Computed properties of FeCoPdPtB4 (P1)

This crystal was derived from FeCoNi2B4 (Pm; itself made from FeB by substitution) by replacing Ni by Pt, then making a 2 + 2 superlattice of Pt and Pd (010) planes (on the ordered crystal's own axes).

How was it computed?
LDA: plane-wave DFT, gave the structure
SevenNet-0: machine-learned potential, relaxed for itself

Computing times, on virtual CPUs of a shared Intel Xeon (Granite Rapids) server
Method | k-points | One run
LDA | 8×5×5 | 3.4 min on 2 CPUs
SevenNet-0 | n/a | under 1 s on 1 CPU
One run is the wall time to compute the 16-atom cell from scratch, at fixed geometry with those k-points, plus any analysis of its bands, orbitals and charges, which differs between methods.

The density of states is a broadened average over interpolated bands, and can be 20% or more from the value at the Fermi level itself. The properties listed below are for a state with no moment on Co or Fe. The k-mesh alone can make changes of about 3% in the density of states, so its trend here is hardly resolved.

Where are the atoms?
The crystal is triclinic (P1). Its primitive cell in extended XYZ format, in Å:
16
Lattice="-0.0111 3.8853 0 -0.0053 0 6.0569 6.0211 -0.0034 -0.0053" pbc="T T T"
B 0.406 3.43 1.515
B 0.399 3.43 4.539
B 0.093 0.472 6.056
B 0.091 0.486 3.024
B 2.571 1.48 0.001
B 2.573 1.478 3.026
B 2.927 2.4 1.513
B 2.912 2.418 4.545
Fe 1.095 1.465 1.511
Fe 1.08 1.471 4.544
Co 1.919 3.405 0.006
Co 1.929 3.41 3.019
Pd 5.106 2.402 0
Pd 3.907 0.45 1.502
Pt 5.115 2.407 3.018
Pt 3.876 0.458 4.548

What does the calculation predict?
Property | Method and value
Formation energy (eV/atom) | LDA gives −0.268, SevenNet-0 gives −0.256
Volume per atom (Å³) | LDA gives 8.86, SevenNet-0 gives 9.58
Bulk modulus (GPa) | SevenNet-0 gives 210
Density of states within 0.4 eV of E_F (states/eV per atom) | LDA gives 0.31

It has no band gap in LDA.

What is known of its stability?
At 0 K, SevenNet-0 finds it unstable, with imaginary vibration in a supercell of 32 atoms (down to 67i cm⁻¹).